MgCdAl4S8 (F-43m)

MgCdAl4S8 was modelled from CdIn2S4 (Fd-3m) by replacing In by Al, then replacing 50% of the Cd by Mg in an ordered pattern.

Structure relaxed by PBEsol in the program VASP. Also run on that structure: the hybrid HSE06@PBE (GPAW) and r2SCAN (VASP). Relaxed separately: the machine-learned potential MACE-MPA-0.

Computing times, on virtual CPUs of a shared server
Method | k-points | One run
PBEsol (VASP) | 4×4×4 | not given
r2SCAN (VASP) | 4×4×4 | not given
HSE06@PBE (GPAW) | 2×2×2 | 92 s on 2 CPUs
MACE-MPA-0 | n/a | under 1 s on 1 CPU
One run is the wall time to compute the 14-atom cell from scratch, at fixed geometry with those k-points, plus any analysis of its bands, orbitals and charges, which differs between methods.

The HSE06@PBE k-mesh misses a band edge, which was reached by a step of 0.16 eV along the PBEsol bands. The formation energy's elemental references include the S8 molecule.

The crystal is cubic, F-43m (No. 216), with a = 10.204 Å. Its sites are S 16e (0.1108, 0.1108, 0.1108), 16e (0.1370, 0.1370, 0.6370); Mg 4b (0, 0, 1/2); Cd 4c (1/4, 1/4, 1/4); Al 16e (0.1256, 0.1256, 0.8744). Mg has 4 S at 2.42 Å; Al has 6 S at 2.42 to 2.43 Å; Cd has 4 S at 2.46 Å.

Property | Method and value
Band gap (eV) | PBEsol gives 2.45, HSE06@PBE gives 3.48, r2SCAN gives 2.99
Formation energy (eV/atom) | PBEsol gives −1.118, MACE-MPA-0 gives −1.069
Volume per atom (Å³) | PBEsol gives 18.97, MACE-MPA-0 gives 19.48
Bulk modulus (GPa) | PBEsol gives 86, MACE-MPA-0 gives 83
Harmonic-mean electron mass (m_e) | PBEsol gives 0.432, r2SCAN gives 0.417
Shear modulus (GPa) | PBEsol gives 35, MACE-MPA-0 gives 33

In PBEsol the gap is nearly direct; the valence edge is mainly S p; the conduction edge is mainly Al s and S p.

At 0 K, PBEsol finds no imaginary vibration at the zone centre.